Computed properties of Mg2Ru2O7 (Fd-3m)

This crystal was derived from Ca2Ru2O7 (Fd-3m) by replacing Ca by Mg.

How was it computed?
We optimised the atoms and lattice with plane-wave r2SCAN in VASP, keeping the symmetry. For comparison we relaxed it with the machine-learned potential SevenNet-0.

Computing times, on virtual CPUs of a shared AMD EPYC server
Method | k-points | One run
r2SCAN (VASP) | 6×6×6 | 3.5 min on 4 CPUs
r2SCAN-L (VASP) | 6×6×6 | 4.2 min on 2 CPUs
SevenNet-0 | n/a | under 1 s on 1 CPU
One run is the wall time to compute the 22-atom cell from scratch, at fixed geometry with those k-points, plus any analysis of its bands, orbitals and charges, which differs between methods.

A machine-learned potential finds that this structure, once disturbed, distorts and gains at least 21 meV per atom. The density of states is a broadened average over interpolated bands, and can be 20% or more from the value at the Fermi level itself.

What does the calculation predict?
Method | Formation energy (eV/atom) | Volume per atom (Å³) | Bulk modulus (GPa) | Density of states within 0.4 eV of E_F (states/eV per atom)
r2SCAN | −1.640 | 10.94 | n/a | 0.64
SevenNet-0 | −1.477 | 11.32 | 151 | n/a

It has no band gap in r2SCAN, and the states at the Fermi level are mainly Ru d and O p. PBEsol+DMFT in the program w2dynamics has no result, as its moments came out too far above those with which the cell was relaxed.

What is known of its stability?
At 0 K, SevenNet-0 finds it unstable, with imaginary vibration at the zone centre (down to 139i cm⁻¹).

Where are the atoms?
Cubic, Fd-3m (No. 227, origin choice 1), with a = 9.875 Å
O 8a (0, 0, 0), 48f (0, 0, 0.299)
Mg 16c (0.125, 0.125, 0.125)
Ru 16d (0.125, 0.125, 0.625)